Relaxed structures: Fe6PtPd

One point defect at a time was put into Fe6PtPd: Fe vacancy (site 2 of 2); Pd-on-Fe antisite (site 2 of 2); Pt-on-Pd antisite. The perfect cell has 32 atoms. Its lattice was held, and the atoms relaxed.

Fe6PtPd (P4/mmm), spin-polarized, relaxed in PBEsol:
{"group": "P4/mmm", "cell": {"a": 5.169, "c": 3.703}, "sites": [["Fe", "2f", 0, 0.5, 0], ["Fe", "4k", 0.2494, 0.2494, 0.5], ["Pd", "1a", 0, 0, 0], ["Pt", "1c", 0.5, 0.5, 0]]}

A neutral Fe vacancy (site 2 of 2) in Fe6PtPd (P4/mmm), 32-atom cell, spin-polarized, relaxed in PBEsol:
{"group": "Fmm2", "cell": {"a": 7.405, "b": 14.619, "c": 14.619}, "sites": [["Fe", "4a", 0, 0, 0.3811], ["Fe", "4a", 0, 0, 0.6253], ["Fe", "4a", 0, 0, 0.8677], ["Fe", "8c", 0, 0.1238, 0.7453], ["Fe", "8c", 0, 0.1245, 0.9987], ["Fe", "8c", 0, 0.1247, 0.505], ["Fe", "8c", 0, 0.1254, 0.2521], ["Fe", "8c", 0, 0.2497, 0.6247], ["Fe", "8c", 0, 0.2498, 0.8755], ["Fe", "16e", 0.2396, 0.1239, 0.125], ["Fe", "16e", 0.2497, 0.1247, 0.8749], ["Pd", "8b", 0.25, 0.25, 0.0004], ["Pd", "8d", 0.2392, 0, 0.2474], ["Pt", "8b", 0.25, 0.25, 0.2494], ["Pt", "8d", 0.2419, 0, 0.0021]]}

A neutral Pd-on-Fe antisite (site 2 of 2) in Fe6PtPd (P4/mmm), 32-atom cell, spin-polarized, relaxed in PBEsol:
{"group": "Fmm2", "cell": {"a": 7.405, "b": 14.619, "c": 14.619}, "sites": [["Fe", "4a", 0, 0, 0.375], ["Fe", "4a", 0, 0, 0.6255], ["Fe", "4a", 0, 0, 0.874], ["Fe", "8c", 0, 0.1248, 0.252], ["Fe", "8c", 0, 0.125, 0.9975], ["Fe", "8c", 0, 0.1259, 0.7509], ["Fe", "8c", 0, 0.1266, 0.5002], ["Fe", "8c", 0, 0.2473, 0.1247], ["Fe", "8c", 0, 0.2495, 0.8753], ["Fe", "16e", 0.2459, 0.1245, 0.625], ["Fe", "16e", 0.2482, 0.1265, 0.3749], ["Pd", "4a", 0, 0, 0.1258], ["Pd", "8b", 0.25, 0.25, 0.0007], ["Pd", "8d", 0.2467, 0, 0.7521], ["Pt", "8b", 0.25, 0.25, 0.2491], ["Pt", "8d", 0.2464, 0, 0.4976]]}

A neutral Pt-on-Pd antisite in Fe6PtPd (P4/mmm), 32-atom cell, spin-polarized, relaxed in PBEsol:
{"group": "I4/mmm", "cell": {"a": 10.338, "c": 7.405}, "sites": [["Fe", "8i", 0, 0.2504, 0], ["Fe", "8j", 0, 0.2498, 0.5], ["Fe", "16k", 0.1247, 0.3753, 0.25], ["Fe", "16m", 0.1248, 0.1248, 0.2496], ["Pd", "2b", 0, 0, 0.5], ["Pd", "4c", 0, 0.5, 0], ["Pt", "2a", 0, 0, 0], ["Pt", "8h", 0.2493, 0.2493, 0.5]]}
